Monoclinic Co8GeSi7 from first principles

This crystal was built from Ni8GeSi7 (Cm; itself made from NiSi by substitution) by replacing Ni by Co.

Structure relaxed by PBEsol in the program VASP. Also run on that structure: r2SCAN (our DFT code). Relaxed separately: the machine-learned potential MACE-MPA-0.

Computing times, on virtual CPUs of a shared Intel Xeon (Granite Rapids) server
Method | k-points | One run
PBEsol (VASP) | 6×6×6 | not given
r2SCAN (our DFT code) | 6×6×6 | 4.6 min on 6 CPUs
MACE-MPA-0 | n/a | under 1 s on 1 CPU
One run is the wall time to compute the 16-atom cell from scratch, at fixed geometry with those k-points, plus any analysis of its bands, orbitals and charges, which differs between methods.

The cell's proportions changed by 23% as it relaxed. The density of states is a broadened average over interpolated bands, and can be 20% or more from the value at the Fermi level itself. The spins were started parallel, and another order may lie lower.

data_Co8GeSi7
_symmetry_space_group_name_H-M 'Cm'
_symmetry_Int_Tables_number 8
_cell_length_a 11.919
_cell_length_b 5.818
_cell_length_c 5.291
_cell_angle_alpha 90
_cell_angle_beta 90.03
_cell_angle_gamma 90
loop_
_atom_site_label
_atom_site_fract_x
_atom_site_fract_y
_atom_site_fract_z
Si1 0.4054 0.2472 0.8088
Si2 0.346 0 0.1887
Si3 0.0953 0.2494 0.3107
Si4 0.1531 0 0.6883
Si5 0.6562 0 0.6888
Co1 0.4749 0 0.503
Co2 0.2751 0.243 0.4989
Co3 0.5265 0 0.0039
Co4 0.2225 0.2431 0.9936
Co5 0.9756 0 0.5092
Co6 0.027 0 0.0026
Ge1 0.8442 0 0.1916

Property | PBEsol | MACE-MPA-0 | r2SCAN
Formation energy (eV/atom) | −0.575 | −0.485 | n/a
Spin moment per atom (μB) | 0.07 | n/a | 0.23
Volume per atom (Å³) | 11.47 | 11.83 | n/a
Bulk modulus (GPa) | n/a | 177 | n/a
Density of states within 0.4 eV of E_F (states/eV per atom) | 0.56 | n/a | 0.28

It has no band gap in PBEsol, and the states at the Fermi level are mainly Co d.

At 0 K, MACE-MPA-0 finds no imaginary vibration in a supercell of 32 atoms.